Computed properties of CoAg (P-3m1)

CoAg was modelled from CoCu (P-3m1; itself made from Co by substitution) by replacing Cu by Ag.

How was it computed?
VASP relaxed the cell in PBE, with PBE PAW potentials (Co, Ag), a 500 eV cutoff, Gaussian smearing of 0.1 eV. A copy was also relaxed with the machine-learned potential MACE-MPA-0.

Computing times, on virtual CPUs of a shared server
Method | k-points | One run
PBE (VASP) | 16×16×4 | 2.3 min on 2 CPUs
LAK (VASP) | 16×16×4 | 12 min on 4 CPUs
MACE-MPA-0 | n/a | under 1 s on 1 CPU
One run is the wall time to compute the 4-atom cell from scratch, at fixed geometry with those k-points, plus any analysis of its bands, orbitals and charges, which differs between methods.

The plasma energy is the unscreened one, from the bands' slopes on the Fermi surface, which was sampled on a fine grid of its own, and not on the k-mesh. It is not the plasmon's energy, which is shifted by transitions between bands. Among metals that have been measured, Drude fits to optical data mostly come within 10% of such values for simple and noble metals. They are up to about 40% lower for transition metals and their compounds, and lower still for strongly correlated ones. The mean over directions is a root mean square. Bulk CoAg was computed with parallel spins. At its relaxed geometry under PBE, the lower of two antiparallel starts ends within 15 meV per magnetic atom, so the true order is left open.

Where are the atoms?
The crystal is trigonal (P-3m1). Its primitive cell in POSCAR format:
CoAg
1.0
2.7306 0 0
-1.3653 2.3648 0
0 0 8.9667
Co Ag
2 2
Direct
0.3333 0.6667 0.3994
0.6667 0.3333 0.6006
0.3333 0.6667 0.8572
0.6667 0.3333 0.1428

What does the calculation predict?
Property | Method and value
Formation energy (eV/atom) | PBE gives 0.254, MACE-MPA-0 gives 0.275
Spin moment per atom (μB) | PBE gives 0.84
Volume per atom (Å³) | PBE gives 14.48, MACE-MPA-0 gives 14.74
Drude plasma energy (mean over directions), in eV | PBE gives 6.37

It has no band gap in PBE, and the states at the Fermi level are mainly Co d.

What is known of its stability?
At 0 K, MACE-MPA-0 finds no imaginary vibration in a supercell of 64 atoms. In PBE it is unstable against its elements.